Relaxed structures: Cs2MgSi

In Cs2MgSi, a fraction x of the Si atoms was replaced by Sn. Every composition used one cell of 8 atoms with 2 of these sites, and the atoms and the lattice relaxed.

Cs2MgSi (Cmcm), relaxed in HSE06 (VASP):
{"group": "Cmcm", "cell": {"a": 11.762, "b": 8.613, "c": 6.711}, "sites": [["Cs", "8g", 0.1675, 0.3636, 0.25], ["Mg", "4a", 0, 0, 0], ["Si", "4c", 0, 0.2278, 0.75]]}

Cs2MgSi (Cmcm), relaxed in PBEsol+D3 (GPAW):
{"group": "Cmcm", "cell": {"a": 11.485, "b": 8.416, "c": 6.507}, "sites": [["Cs", "8g", 0.1683, 0.3663, 0.25], ["Mg", "4a", 0, 0, 0], ["Si", "4c", 0, 0.2372, 0.75]]}

Cs2MgSi (Cmcm), relaxed in BEEF-vdW (VASP):
{"group": "Cmcm", "cell": {"a": 11.883, "b": 8.742, "c": 6.797}, "sites": [["Cs", "8g", 0.1693, 0.3617, 0.25], ["Mg", "4a", 0, 0, 0], ["Si", "4c", 0, 0.2269, 0.75]]}

Cs2MgSi (Cmcm), relaxed in B1WC (VASP):
{"group": "Cmcm", "cell": {"a": 11.561, "b": 8.465, "c": 6.597}, "sites": [["Cs", "8g", 0.1673, 0.3648, 0.25], ["Mg", "4a", 0, 0, 0], ["Si", "4c", 0, 0.233, 0.75]]}

Cs2MgSi (Cmcm), relaxed in vdW-DF (SIESTA):
{"group": "Cmcm", "cell": {"a": 11.833, "b": 8.776, "c": 6.854}, "sites": [["Cs", "8g", 0.1703, 0.3624, 0.25], ["Mg", "4a", 0, 0, 0], ["Si", "4c", 0, 0.2304, 0.75]]}

Cs4Mg2SnSi (Amm2), relaxed in PBEsol (VASP):
{"group": "Amm2", "cell": {"a": 6.711, "b": 11.747, "c": 8.703}, "sites": [["Cs", "4d", 0, 0.1704, 0.3696], ["Cs", "4e", 0.5, 0.166, 0.6432], ["Mg", "4c", 0.2393, 0, 0.9892], ["Si", "2a", 0, 0, 0.7571], ["Sn", "2b", 0.5, 0, 0.2388]]}

Cs4Mg2SnSi (Amm2), relaxed in PBEsol+D3 (GPAW):
{"group": "Amm2", "cell": {"a": 6.617, "b": 11.654, "c": 8.669}, "sites": [["Cs", "4d", 0, 0.1705, 0.3726], ["Cs", "4e", 0.5, 0.1669, 0.6404], ["Mg", "4c", 0.2398, 0, 0.9891], ["Si", "2a", 0, 0, 0.7558], ["Sn", "2b", 0.5, 0, 0.24]]}

Cs4Mg2SnSi (Amm2), relaxed in BEEF-vdW (VASP):
{"group": "Amm2", "cell": {"a": 6.957, "b": 12.135, "c": 8.997}, "sites": [["Cs", "4d", 0, 0.1722, 0.3676], ["Cs", "4e", 0.5, 0.1669, 0.6461], ["Mg", "4c", 0.2364, 0, 0.9886], ["Si", "2a", 0, 0, 0.7643], ["Sn", "2b", 0.5, 0, 0.231]]}

Cs4Mg2SnSi (Amm2), relaxed in B1WC (VASP):
{"group": "Amm2", "cell": {"a": 6.728, "b": 11.768, "c": 8.699}, "sites": [["Cs", "4d", 0, 0.1696, 0.3704], ["Cs", "4e", 0.5, 0.1653, 0.6424], ["Mg", "4c", 0.2389, 0, 0.9892], ["Si", "2a", 0, 0, 0.7597], ["Sn", "2b", 0.5, 0, 0.2361]]}

Cs4Mg2SnSi (Amm2), relaxed in vdW-DF (SIESTA):
{"group": "Amm2", "cell": {"a": 7.017, "b": 12.042, "c": 8.986}, "sites": [["Cs", "4d", 0, 0.173, 0.3672], ["Cs", "4e", 0.5, 0.168, 0.6446], ["Mg", "4c", 0.2365, 0, 0.9898], ["Si", "2a", 0, 0, 0.7608], ["Sn", "2b", 0.5, 0, 0.2362]]}

Cs2MgSn (Cmcm), relaxed in PBEsol (VASP):
{"group": "Cmcm", "cell": {"a": 11.938, "b": 8.963, "c": 6.804}, "sites": [["Cs", "8g", 0.1687, 0.3612, 0.25], ["Mg", "4a", 0, 0, 0], ["Sn", "4c", 0, 0.2464, 0.75]]}

Cs2MgSn (Cmcm), relaxed in r2SCAN (VASP):
{"group": "Cmcm", "cell": {"a": 12.174, "b": 9.124, "c": 6.914}, "sites": [["Cs", "8g", 0.1676, 0.3635, 0.25], ["Mg", "4a", 0, 0, 0], ["Sn", "4c", 0, 0.2388, 0.75]]}

Cs2MgSn (Cmcm), relaxed in PBEsol+D3 (GPAW):
{"group": "Cmcm", "cell": {"a": 11.809, "b": 8.947, "c": 6.694}, "sites": [["Cs", "8g", 0.1694, 0.365, 0.25], ["Mg", "4a", 0, 0, 0], ["Sn", "4c", 0, 0.2474, 0.75]]}

Cs2MgSn (Cmcm), relaxed in BEEF-vdW (VASP):
{"group": "Cmcm", "cell": {"a": 12.362, "b": 9.295, "c": 7.067}, "sites": [["Cs", "8g", 0.1701, 0.359, 0.25], ["Mg", "4a", 0, 0, 0], ["Sn", "4c", 0, 0.2402, 0.75]]}

Cs2MgSn (Cmcm), relaxed in vdW-DF (SIESTA):
{"group": "Cmcm", "cell": {"a": 12.233, "b": 9.243, "c": 7.112}, "sites": [["Cs", "8g", 0.1711, 0.3596, 0.25], ["Mg", "4a", 0, 0, 0], ["Sn", "4c", 0, 0.2453, 0.75]]}
